Relaxed structures: KAuCl2

Films of KAuCl2 were cut with (010) or (100) faces. Each has the bulk's composition, and bare surfaces. Indices refer to the conventional cell of the ordered crystal (C2/m). On the hexagonal axes of the simpler crystal in which K and Au aren't told apart, (010) is of the type {11-20}. The in-plane lattice was held at the bulk's, and all atoms relaxed.

KAuCl2 (C2/m), relaxed in r2SCAN:
{"group": "C2/m", "cell": {"a": 8.524, "b": 4.825, "c": 7.735, "beta": 109.09}, "sites": [["Au", "2d", 0, 0.5, 0.5], ["Cl", "4i", 0.1134, 0.5, 0.8102], ["K", "2a", 0, 0, 0]]}

The (010) surface of KAuCl2 (C2/m), 14.8 Å film, relaxed in r2SCAN:
24
Lattice="7.7712 0.1483 0 -2.9853 7.9391 0 0 0 25.3029" pbc="T T F"
Cl 5.917 1.094 6.608
Cl -1.131 6.994 6.608
Au 3.886 0.074 6.665
K -1.493 3.97 6.763
K 0 0 8.91
Cl 0.317 3.122 9.115
Au 2.393 4.044 9.124
Cl 4.469 4.966 9.115
Au 3.886 0.074 11.356
Cl 5.963 1 11.355
Cl -1.177 7.087 11.355
K -1.493 3.97 11.54
K 0 0 13.763
Cl 0.316 3.118 13.948
Au 2.393 4.044 13.947
Cl 4.47 4.97 13.948
Au 3.886 0.074 16.179
Cl 5.962 0.996 16.188
Cl -1.176 7.091 16.188
K -1.493 3.97 16.393
K 0 0 18.54
Au 2.393 4.044 18.638
Cl 0.361 3.024 18.695
Cl 4.424 5.063 18.695

The (010) surface of KAuCl2 (C2/m), 14.8 Å film, relaxed in PBEsol:
24
Lattice="7.5576 -0.0041 0 -3.0619 8.0907 0 0 0 25.3029" pbc="T T F"
Au 3.779 -0.002 6.511
Cl 5.784 1.027 6.473
Cl -1.288 7.059 6.473
K -1.531 4.045 6.743
K 0 0 8.809
Cl 0.197 3.118 9.085
Au 2.248 4.043 9.08
Cl 4.299 4.968 9.085
Au 3.779 -0.002 11.327
Cl 5.84 0.908 11.32
Cl -1.344 7.179 11.32
K -1.531 4.045 11.543
K 0 0 13.76
Cl 0.187 3.133 13.983
Au 2.248 4.043 13.976
Cl 4.309 4.953 13.983
Au 3.779 -0.002 16.223
Cl 5.83 0.923 16.218
Cl -1.334 7.164 16.218
K -1.531 4.045 16.494
K 0 0 18.56
Cl 0.243 3.014 18.83
Au 2.248 4.043 18.792
Cl 4.253 5.072 18.83

The (010) surface of KAuCl2 (C2/m), 14.8 Å film, relaxed in HSE06:
24
Lattice="7.8732 0.0169 0 -3.1603 8.0152 0 0 0 25.3029" pbc="T T F"
Au 3.937 0.008 6.537
Cl 5.989 0.987 6.503
Cl -1.276 7.045 6.503
K -1.58 4.008 6.734
K 0 0 8.839
Cl 0.256 3.151 9.071
Au 2.356 4.016 9.071
Cl 4.457 4.881 9.071
Au 3.937 0.008 11.36
Cl 6.047 0.858 11.354
Cl -1.334 7.175 11.354
K -1.58 4.008 11.523
K 0 0 13.78
Cl 0.246 3.167 13.949
Au 2.356 4.016 13.943
Cl 4.467 4.865 13.949
Au 3.937 0.008 16.232
Cl 6.037 0.873 16.232
Cl -1.324 7.159 16.232
K -1.58 4.008 16.464
K 0 0 18.569
Cl 0.304 3.037 18.799
Au 2.356 4.016 18.766
Cl 4.409 4.995 18.799

The (100) surface of KAuCl2 (C2/m), 12.2 Å film, relaxed in r2SCAN:
12
Lattice="4.8332 0 0 0 7.7713 0 0 0 22.9754" pbc="T T F"
Cl 0 0.144 6.609
Au 0 2.227 7.511
K 2.417 6.255 7.547
Cl 0 4.35 8.341
Cl 2.417 6.405 10.644
Au 2.417 0.742 11.488
K 0 4.627 11.488
Cl 2.417 2.849 12.332
Cl 0 4.905 14.634
K 2.417 2.999 15.428
Au 0 7.027 15.464
Cl 0 1.34 16.367

The (100) surface of KAuCl2 (C2/m), 12.2 Å film, relaxed in PBEsol:
12
Lattice="4.9218 0 0 0 7.5576 0 0 0 22.9754" pbc="T T F"
Cl 0 0.163 6.554
Au 0 2.223 7.464
K 2.461 6.171 7.548
Cl 0 4.311 8.324
Cl 2.461 6.198 10.633
Au 2.461 0.721 11.488
K 0 4.5 11.488
Cl 2.461 2.803 12.342
Cl 0 4.69 14.651
K 2.461 2.829 15.427
Au 0 6.778 15.512
Cl 0 1.28 16.422

The (100) surface of KAuCl2 (C2/m), 12.2 Å film, relaxed in HSE06:
12
Lattice="4.9742 0 0 0 7.8758 0 0 0 22.9754" pbc="T T F"
Cl 0 0.161 6.692
Au 0 2.29 7.491
K 2.487 6.379 7.578
Cl 0 4.437 8.263
Cl 2.487 6.491 10.712
Au 2.487 0.752 11.488
K 0 4.69 11.488
Cl 2.487 2.888 12.264
Cl 0 4.942 14.712
K 2.487 3 15.397
Au 0 7.09 15.484
Cl 0 1.342 16.284
